Relaxed structures: TlHfS2Cl

A uniaxial stress strained TlHfS2Cl along [010]. Positive strain is tensile. Indices refer to the conventional cell of the ordered crystal (P21/m). The atoms and the rest of the lattice relaxed, so that the only stress is the imposed one.

TlHfS2Cl (P21/m), relaxed in r2SCAN (our DFT code):
{"group": "P2_1/m", "cell": {"a": 8.423, "b": 3.699, "c": 8.864, "beta": 105.19}, "sites": [["Cl", "2e", 0.2336, 0.25, 0.572], ["Hf", "2e", 0.3253, 0.25, 0.8565], ["S", "2e", 0.1362, 0.75, 0.888], ["S", "2e", 0.461, 0.25, 0.1536], ["Tl", "2e", 0.1825, 0.75, 0.258]]}

TlHfS2Cl (P21/m), relaxed in OFR2 (VASP):
{"group": "P2_1/m", "cell": {"a": 8.301, "b": 3.656, "c": 8.756, "beta": 106.75}, "sites": [["Cl", "2e", 0.2173, 0.25, 0.568], ["Hf", "2e", 0.3204, 0.25, 0.8554], ["S", "2e", 0.1295, 0.75, 0.8885], ["S", "2e", 0.4651, 0.25, 0.157], ["Tl", "2e", 0.1898, 0.75, 0.2596]]}

TlHfS2Cl (P21/m), -3% uniaxial strain along [010], relaxed in r2SCAN (our DFT code):
{"group": "P2_1/m", "cell": {"a": 8.499, "b": 3.588, "c": 8.914, "beta": 105.19}, "sites": [["Cl", "2e", 0.2294, 0.25, 0.5738], ["Hf", "2e", 0.3259, 0.25, 0.8562], ["S", "2e", 0.1356, 0.75, 0.8917], ["S", "2e", 0.4604, 0.25, 0.1539], ["Tl", "2e", 0.1797, 0.75, 0.2585]]}

TlHfS2Cl (P21/m), -3% uniaxial strain along [010], relaxed in PBEsol (our DFT code):
{"group": "P2_1/m", "cell": {"a": 8.366, "b": 3.539, "c": 8.774, "beta": 105.04}, "sites": [["Cl", "2e", 0.2286, 0.25, 0.5705], ["Hf", "2e", 0.3264, 0.25, 0.8553], ["S", "2e", 0.1322, 0.75, 0.8925], ["S", "2e", 0.4573, 0.25, 0.1563], ["Tl", "2e", 0.1794, 0.75, 0.2557]]}

TlHfS2Cl (P21/m), -3% uniaxial strain along [010], relaxed in OFR2 (VASP):
{"group": "P2_1/m", "cell": {"a": 8.381, "b": 3.546, "c": 8.805, "beta": 106.42}, "sites": [["Cl", "2e", 0.216, 0.25, 0.5707], ["Hf", "2e", 0.3219, 0.25, 0.8557], ["S", "2e", 0.1299, 0.75, 0.8928], ["S", "2e", 0.4633, 0.25, 0.157], ["Tl", "2e", 0.1854, 0.75, 0.2598]]}

TlHfS2Cl (P21/m), -1.5% uniaxial strain along [010], relaxed in r2SCAN (our DFT code):
{"group": "P2_1/m", "cell": {"a": 8.464, "b": 3.643, "c": 8.89, "beta": 105.22}, "sites": [["Cl", "2e", 0.232, 0.25, 0.5727], ["Hf", "2e", 0.3257, 0.25, 0.8562], ["S", "2e", 0.1359, 0.75, 0.8894], ["S", "2e", 0.4606, 0.25, 0.1537], ["Tl", "2e", 0.1813, 0.75, 0.2581]]}

TlHfS2Cl (P21/m), -1.5% uniaxial strain along [010], relaxed in PBEsol (our DFT code):
{"group": "P2_1/m", "cell": {"a": 8.336, "b": 3.594, "c": 8.748, "beta": 105.16}, "sites": [["Cl", "2e", 0.231, 0.25, 0.5688], ["Hf", "2e", 0.3261, 0.25, 0.8548], ["S", "2e", 0.1326, 0.75, 0.8897], ["S", "2e", 0.4577, 0.25, 0.156], ["Tl", "2e", 0.1811, 0.75, 0.2547]]}

TlHfS2Cl (P21/m), -1.5% uniaxial strain along [010], relaxed in OFR2 (VASP):
{"group": "P2_1/m", "cell": {"a": 8.338, "b": 3.601, "c": 8.781, "beta": 106.86}, "sites": [["Cl", "2e", 0.2117, 0.25, 0.5695], ["Hf", "2e", 0.3202, 0.25, 0.8558], ["S", "2e", 0.1291, 0.75, 0.8918], ["S", "2e", 0.4655, 0.25, 0.1576], ["Tl", "2e", 0.1883, 0.75, 0.2606]]}

TlHfS2Cl (P21/m), +1.5% uniaxial strain along [010], relaxed in r2SCAN (our DFT code):
{"group": "P2_1/m", "cell": {"a": 8.387, "b": 3.754, "c": 8.839, "beta": 105.37}, "sites": [["Cl", "2e", 0.2347, 0.25, 0.5709], ["Hf", "2e", 0.3245, 0.25, 0.8565], ["S", "2e", 0.1361, 0.75, 0.8859], ["S", "2e", 0.4617, 0.25, 0.1535], ["Tl", "2e", 0.1847, 0.75, 0.2578]]}

TlHfS2Cl (P21/m), +1.5% uniaxial strain along [010], relaxed in PBEsol (our DFT code):
{"group": "P2_1/m", "cell": {"a": 8.254, "b": 3.703, "c": 8.698, "beta": 105.06}, "sites": [["Cl", "2e", 0.2336, 0.25, 0.5678], ["Hf", "2e", 0.3254, 0.25, 0.8554], ["S", "2e", 0.1335, 0.75, 0.8872], ["S", "2e", 0.4587, 0.25, 0.1561], ["Tl", "2e", 0.1828, 0.75, 0.2546]]}

TlHfS2Cl (P21/m), +1.5% uniaxial strain along [010], relaxed in OFR2 (VASP):
{"group": "P2_1/m", "cell": {"a": 8.262, "b": 3.711, "c": 8.729, "beta": 106.98}, "sites": [["Cl", "2e", 0.2172, 0.25, 0.5665], ["Hf", "2e", 0.3193, 0.25, 0.8553], ["S", "2e", 0.1292, 0.75, 0.8865], ["S", "2e", 0.4662, 0.25, 0.1572], ["Tl", "2e", 0.192, 0.75, 0.2594]]}

TlHfS2Cl (P21/m), +3% uniaxial strain along [010], relaxed in r2SCAN (our DFT code):
{"group": "P2_1/m", "cell": {"a": 8.346, "b": 3.81, "c": 8.812, "beta": 105.33}, "sites": [["Cl", "2e", 0.2361, 0.25, 0.5704], ["Hf", "2e", 0.324, 0.25, 0.8569], ["S", "2e", 0.1364, 0.75, 0.8847], ["S", "2e", 0.462, 0.25, 0.1535], ["Tl", "2e", 0.186, 0.75, 0.2579]]}

TlHfS2Cl (P21/m), +3% uniaxial strain along [010], relaxed in PBEsol (our DFT code):
{"group": "P2_1/m", "cell": {"a": 8.21, "b": 3.758, "c": 8.671, "beta": 105.01}, "sites": [["Cl", "2e", 0.2349, 0.25, 0.5673], ["Hf", "2e", 0.3249, 0.25, 0.8558], ["S", "2e", 0.1339, 0.75, 0.8861], ["S", "2e", 0.4592, 0.25, 0.1562], ["Tl", "2e", 0.1839, 0.75, 0.2546]]}

TlHfS2Cl (P21/m), +3% uniaxial strain along [010], relaxed in OFR2 (VASP):
{"group": "P2_1/m", "cell": {"a": 8.217, "b": 3.766, "c": 8.703, "beta": 107.05}, "sites": [["Cl", "2e", 0.2174, 0.25, 0.5659], ["Hf", "2e", 0.3184, 0.25, 0.8557], ["S", "2e", 0.1291, 0.75, 0.8854], ["S", "2e", 0.467, 0.25, 0.1573], ["Tl", "2e", 0.1941, 0.75, 0.2596]]}

TlHfS2Cl (P21/m), +3% uniaxial strain along [010], other dimensions held, relaxed in r2SCAN (our DFT code):
{"group": "P2_1/m", "cell": {"a": 8.424, "b": 3.81, "c": 8.866, "beta": 105.27}, "sites": [["Cl", "2e", 0.2427, 0.25, 0.5713], ["Hf", "2e", 0.326, 0.25, 0.856], ["S", "2e", 0.1391, 0.75, 0.883], ["S", "2e", 0.461, 0.25, 0.1516], ["Tl", "2e", 0.1842, 0.75, 0.2545]]}

TlHfS2Cl (P21/m), +3% uniaxial strain along [010], other dimensions held, relaxed in PBEsol (our DFT code):
{"group": "P2_1/m", "cell": {"a": 8.297, "b": 3.758, "c": 8.724, "beta": 105.15}, "sites": [["Cl", "2e", 0.2409, 0.25, 0.5676], ["Hf", "2e", 0.3265, 0.25, 0.8546], ["S", "2e", 0.1362, 0.75, 0.8837], ["S", "2e", 0.4587, 0.25, 0.1543], ["Tl", "2e", 0.183, 0.75, 0.2505]]}

TlHfS2Cl (P21/m), +3% uniaxial strain along [010], other dimensions held, relaxed in OFR2 (VASP):
{"group": "P2_1/m", "cell": {"a": 8.303, "b": 3.766, "c": 8.756, "beta": 106.85}, "sites": [["Cl", "2e", 0.2254, 0.25, 0.5671], ["Hf", "2e", 0.321, 0.25, 0.855], ["S", "2e", 0.1325, 0.75, 0.8837], ["S", "2e", 0.4654, 0.25, 0.1553], ["Tl", "2e", 0.1905, 0.75, 0.2554]]}
